Crystal record: Sr2RhMnN (P4/mmm)

Sr2RhMnN was built from Sr2RhZnN (P4/mmm) by replacing Zn by Mn.

Method
Structure relaxed by PBEsol in the program VASP. Also run on that structure: the hybrid HSE06 (VASP). Relaxed separately: the machine-learned potential MACE-MPA-0.

Computing times, on virtual CPUs of a shared Intel Xeon server
Method | k-points | One run
PBEsol (VASP) | 7×7×10 | 3.1 min on 1 CPU
r2SCAN (VASP) | 7×7×10 | 3.5 min on 8 CPUs
MS0 (VASP) | 7×7×10 | 5.7 min on 16 CPUs
HSE06 (VASP) | 6×6×8 | 18 min on 16 CPUs
MACE-MPA-0 | n/a | under 1 s on 1 CPU
One run is the wall time to compute the 5-atom cell from scratch, at fixed geometry with those k-points, plus any analysis of its bands, orbitals and charges, which differs between methods. HSE06 (VASP) takes its exact exchange from every second k-point along each axis.

A machine-learned potential finds that this structure, once disturbed, distorts and gains at least 27 meV per atom. The formation energy's elemental references include antiferromagnetic fcc Mn. HSE06 tends to make a metal's bands too wide and its moments too large, so a GGA is often nearer to measurement. The density of states is a broadened average over interpolated bands, and can be 20% or more from the value at the Fermi level itself. Bulk Sr2RhMnN was computed with parallel spins. At its relaxed geometry under PBEsol, the lower of two antiparallel starts ends about 30 meV per magnetic atom higher, and no other order was tried.

Structure
The crystal is tetragonal (P4/mmm). Its primitive cell in JSON:
{"lattice_angstrom": [[5.345, 0.0, 0.0], [0.0, 5.345, 0.0], [0.0, 0.0, 3.7721]], "species": ["N", "Mn", "Sr", "Sr", "Rh"], "fractional": [[0.0, 0.0, 0.5], [0.5, 0.5, 0.0], [0.0, 0.5, 0.5], [0.5, 0.0, 0.5], [0.0, 0.0, 0.0]]}

Properties
Formation energy (eV/atom): PBEsol gives −0.056, MACE-MPA-0 gives −0.040
Spin moment per atom (μB): PBEsol gives 0.84, HSE06 gives 0.91
Volume per atom (Å³): PBEsol gives 21.55, MACE-MPA-0 gives 23.10
Bulk modulus (GPa): PBEsol gives 65, MACE-MPA-0 gives 50
Density of states at E_F (states/eV per atom): PBEsol gives 0.74, HSE06 gives 0.33

It has no band gap in PBEsol. It has none in HSE06 either. r2SCAN in the program VASP disagrees on the formation energy, giving −0.242 eV/atom.

Stability
At 0 K, PBEsol finds it unstable, with imaginary vibration at the zone centre (down to 28i cm⁻¹).